Relaxed structures: Ag6InSn

A uniaxial stress strained Ag6InSn along [001]. Positive strain is tensile. The atoms and the rest of the lattice relaxed, so that the only stress is the imposed one.

Ag6InSn (P4/mmm), -2% uniaxial strain along [001], relaxed in PBEsol (VASP):
{"group": "P4/mmm", "cell": {"a": 4.195, "c": 8.149}, "sites": [["Ag", "1c", 0.5, 0.5, 0], ["Ag", "1d", 0.5, 0.5, 0.5], ["Ag", "4i", 0, 0.5, 0.2515], ["In", "1b", 0, 0, 0.5], ["Sn", "1a", 0, 0, 0]]}

Ag6InSn (P4/mmm), -1% uniaxial strain along [001], relaxed in PBEsol (VASP):
{"group": "P4/mmm", "cell": {"a": 4.174, "c": 8.232}, "sites": [["Ag", "1c", 0.5, 0.5, 0], ["Ag", "1d", 0.5, 0.5, 0.5], ["Ag", "4i", 0, 0.5, 0.2515], ["In", "1b", 0, 0, 0.5], ["Sn", "1a", 0, 0, 0]]}

Ag6InSn (P4/mmm), +1% uniaxial strain along [001], relaxed in PBEsol (VASP):
{"group": "P4/mmm", "cell": {"a": 4.138, "c": 8.398}, "sites": [["Ag", "1c", 0.5, 0.5, 0], ["Ag", "1d", 0.5, 0.5, 0.5], ["Ag", "4i", 0, 0.5, 0.2516], ["In", "1b", 0, 0, 0.5], ["Sn", "1a", 0, 0, 0]]}

Ag6InSn (P4/mmm), +2% uniaxial strain along [001], relaxed in PBEsol (VASP):
{"group": "P4/mmm", "cell": {"a": 4.12, "c": 8.482}, "sites": [["Ag", "1c", 0.5, 0.5, 0], ["Ag", "1d", 0.5, 0.5, 0.5], ["Ag", "4i", 0, 0.5, 0.2517], ["In", "1b", 0, 0, 0.5], ["Sn", "1a", 0, 0, 0]]}

Ag6InSn (P4/mmm), +2% uniaxial strain along [001], other dimensions held, relaxed in PBEsol (VASP):
{"group": "P4/mmm", "cell": {"a": 4.156, "c": 8.482}, "sites": [["Ag", "1c", 0.5, 0.5, 0], ["Ag", "1d", 0.5, 0.5, 0.5], ["Ag", "4i", 0, 0.5, 0.2517], ["In", "1b", 0, 0, 0.5], ["Sn", "1a", 0, 0, 0]]}
